Relaxed structures: Au3InSb2

Films of Au3InSb2 were cut with (001), (100) or (110) faces. Each has the bulk's composition, and bare surfaces. Indices refer to the conventional cell of the ordered crystal (I4/mmm). The in-plane lattice was held at the bulk's, and all atoms relaxed.

Au3InSb2 (I4/mmm), relaxed in PBEsol:
{"group": "I4/mmm", "cell": {"a": 3.957, "c": 17.263}, "sites": [["Au", "2a", 0, 0, 0], ["Au", "4e", 0, 0, 0.3278], ["In", "2b", 0, 0, 0.5], ["Sb", "4e", 0, 0, 0.1585]]}

Au3InSb2 (I4/mmm), relaxed in r2SCAN+D3(BJ):
{"group": "I4/mmm", "cell": {"a": 3.96, "c": 17.349}, "sites": [["Au", "2a", 0, 0, 0], ["Au", "4e", 0, 0, 0.3285], ["In", "2b", 0, 0, 0.5], ["Sb", "4e", 0, 0, 0.1572]]}

The (001) surface of Au3InSb2 (I4/mmm), 8.6 Å film, relaxed in r2SCAN:
6
Lattice="3.9821 0 0 0 3.9821 0 0 0 18.9459" pbc="T T F"
Au 0 0 6.576
Sb 1.991 1.991 6.776
In 0 0 9.473
Au 1.991 1.991 9.473
Sb 1.991 1.991 12.17
Au 0 0 12.37

The (001) surface of Au3InSb2 (I4/mmm), 8.6 Å film, relaxed in PBEsol:
6
Lattice="3.9565 0 0 0 3.9565 0 0 0 18.9459" pbc="T T F"
Au 0 0 6.599
Sb 1.978 1.978 6.795
In 0 0 9.473
Au 1.978 1.978 9.473
Sb 1.978 1.978 12.151
Au 0 0 12.347

The (001) surface of Au3InSb2 (I4/mmm), 8.6 Å film, relaxed in r2SCAN+D3(BJ):
6
Lattice="3.9605 0 0 0 3.9605 0 0 0 18.9459" pbc="T T F"
Au 0 0 6.58
Sb 1.98 1.98 6.782
In 0 0 9.473
Au 1.98 1.98 9.473
Sb 1.98 1.98 12.164
Au 0 0 12.366

The (100) surface of Au3InSb2 (I4/mmm), 7.9 Å film, relaxed in r2SCAN:
24
Lattice="17.5039 0 0 0 3.9821 0 0 0 18.9345" pbc="T T F"
Au 8.752 1.991 6.328
Sb 5.968 1.991 6.52
Sb 11.536 1.991 6.52
In 0 1.991 6.564
Au 2.978 1.991 6.626
Au 14.526 1.991 6.626
In 8.752 0 8.262
Au 5.833 0 8.404
Au 11.671 0 8.404
Au 0 0 8.635
Sb 2.716 0 8.565
Sb 14.788 0 8.565
Au 8.752 1.991 10.3
Sb 6.036 1.991 10.37
Sb 11.468 1.991 10.37
Au 2.919 1.991 10.531
Au 14.585 1.991 10.531
In 0 1.991 10.672
Au 5.774 0 12.308
Au 11.73 0 12.308
Sb 2.784 0 12.415
In 8.752 0 12.37
Sb 14.72 0 12.415
Au 0 0 12.607

The (100) surface of Au3InSb2 (I4/mmm), 7.9 Å film, relaxed in PBEsol:
24
Lattice="17.2638 0 0 0 3.9565 0 0 0 18.9345" pbc="T T F"
Au 8.632 1.978 6.322
Sb 5.852 1.978 6.536
Sb 11.412 1.978 6.536
In 0 1.978 6.632
Au 2.924 1.978 6.612
Au 14.339 1.978 6.612
In 8.632 0 8.251
Au 5.707 0 8.412
Au 11.557 0 8.412
Sb 2.767 0 8.572
Sb 14.497 0 8.572
Au 0 0 8.668
Au 8.632 1.978 10.266
Sb 5.865 1.978 10.363
Sb 11.399 1.978 10.363
Au 2.925 1.978 10.522
Au 14.339 1.978 10.522
In 0 1.978 10.683
Au 5.708 0 12.323
In 8.632 0 12.302
Au 11.556 0 12.323
Sb 2.78 0 12.398
Sb 14.484 0 12.398
Au 0 0 12.612

The (100) surface of Au3InSb2 (I4/mmm), 7.9 Å film, relaxed in r2SCAN+D3(BJ):
24
Lattice="17.3464 0 0 0 3.9605 0 0 0 18.9345" pbc="T T F"
Au 8.673 1.98 6.307
Sb 5.889 1.98 6.505
Sb 11.457 1.98 6.505
In 0 1.98 6.58
Au 2.923 1.98 6.606
Au 14.424 1.98 6.606
In 8.673 0 8.244
Au 5.754 0 8.396
Au 11.593 0 8.396
Sb 2.733 0 8.578
Sb 14.614 0 8.578
Au 0 0 8.653
Au 8.673 1.98 10.281
Sb 5.94 1.98 10.356
Sb 11.406 1.98 10.356
Au 2.919 1.98 10.538
Au 14.427 1.98 10.538
In 0 1.98 10.691
Au 5.751 0 12.329
Au 11.596 0 12.329
Sb 2.784 0 12.43
In 8.673 0 12.355
Sb 14.562 0 12.43
Au 0 0 12.628

The (110) surface of Au3InSb2 (I4/mmm), 8.4 Å film, relaxed in r2SCAN:
18
Lattice="5.6315 0 0 -2.8158 8.752 0 0 0 18.5951" pbc="T T F"
Au 2.816 0 6.445
In 0 0 6.452
Au 0 3.001 6.472
Au 2.816 5.751 6.472
Sb 2.816 2.756 6.592
Sb 0 5.996 6.592
Au 0 0 9.298
In 2.816 0 9.298
Sb 0 2.758 9.298
Au 2.816 2.923 9.298
Au 0 5.829 9.298
Sb 2.816 5.994 9.298
Sb 2.816 2.756 12.003
Sb 0 5.996 12.003
In 0 0 12.143
Au 2.816 0 12.15
Au 0 3.001 12.123
Au 2.816 5.751 12.123

The (110) surface of Au3InSb2 (I4/mmm), 8.4 Å film, relaxed in PBEsol:
18
Lattice="5.5953 0 0 -2.7976 8.6319 0 0 0 18.5951" pbc="T T F"
In 0 0 6.505
Au 2.798 0 6.452
Au 0 2.935 6.471
Au 2.798 5.697 6.471
Sb 2.798 2.769 6.608
Sb 0 5.863 6.608
Au 0 0 9.298
In 2.798 0 9.298
Sb 0 2.769 9.298
Au 2.798 2.901 9.298
Au 0 5.731 9.298
Sb 2.798 5.863 9.298
Sb 2.798 2.769 11.987
Sb 0 5.863 11.987
In 0 0 12.09
Au 2.798 0 12.143
Au 0 2.935 12.124
Au 2.798 5.697 12.124

The (110) surface of Au3InSb2 (I4/mmm), 8.4 Å film, relaxed in r2SCAN+D3(BJ):
18
Lattice="5.601 0 0 -2.8005 8.6732 0 0 0 18.5951" pbc="T T F"
Au 2.801 0 6.447
In 0 0 6.476
Au 0 2.952 6.463
Au 2.801 5.722 6.463
Sb 2.801 2.756 6.595
Sb 0 5.917 6.595
Au 0 0 9.298
In 2.801 0 9.298
Sb 0 2.751 9.298
Au 2.801 2.905 9.298
Au 0 5.768 9.298
Sb 2.801 5.922 9.298
Sb 2.801 2.756 12
Sb 0 5.917 12
In 0 0 12.119
Au 2.801 0 12.148
Au 0 2.952 12.132
Au 2.801 5.722 12.132
